In2AlP2Sb (Imm2)

The starting structure is that of InP (F-43m), with 1/3 of the In replaced by Al and 1/3 of the P replaced by Sb in one ordered arrangement.

Our DFT code relaxed the cell in PBEsol, with our DFT code's soft PAW datasets, plane waves to 420 eV, Gaussian smearing of 0.02 eV. That geometry also served for the hybrid PBE0@PBE (GPAW) and r2SCAN (our DFT code). A copy was also relaxed with the machine-learned potential MACE-MPA-0.

Computing times, on virtual CPUs of a shared Intel Xeon (Granite Rapids) server
Method | k-points | One run
PBEsol (our DFT code) | 6×6×6 | 57 s on 1 CPU
r2SCAN (our DFT code) | 6×6×6 | 49 s on 1 CPU
PBE0@PBE (GPAW) | 4×4×4 | not given
MACE-MPA-0 | n/a | under 1 s on 1 CPU
One run is the wall time to compute the 6-atom cell from scratch, at fixed geometry with those k-points, plus any analysis of its bands, orbitals and charges, which differs between methods.

The formation energy's elemental references include orthorhombic P.

Band gap (eV): PBEsol gives 0.30, PBE0@PBE gives 1.60, r2SCAN gives 0.76
Formation energy (eV/atom): PBEsol gives −0.186, MACE-MPA-0 gives −0.235
Volume per atom (Å³): PBEsol gives 26.42, MACE-MPA-0 gives 27.34
Bulk modulus (GPa): MACE-MPA-0 gives 62
Harmonic-mean electron mass (m_e): r2SCAN gives 0.108
Harmonic-mean hole mass (m_e): r2SCAN gives 0.18
Highest TO phonon at Γ (cm⁻¹): PBEsol gives 367, MACE-MPA-0 gives 363

In PBEsol the gap is direct; the valence edge is mainly Sb p and P p; the conduction edge is mainly In s and P s.

At 0 K, PBEsol finds no imaginary vibration at the zone centre.

The crystal is orthorhombic, Imm2 (No. 44), with a = 4.191 Å, b = 4.233 Å, c = 17.870 Å. Its sites are Al 2a (0, 0, 0.3215); P 2b (1/2, 0, 0.2522), 2b (0, 1/2, 0.0889); In 2a (0, 0, 0.0084), 2a (0, 0, 0.6706); Sb 2b (0, 1/2, 0.4083). Al has 2 P at 2.43 and 2 Sb at 2.62 Å.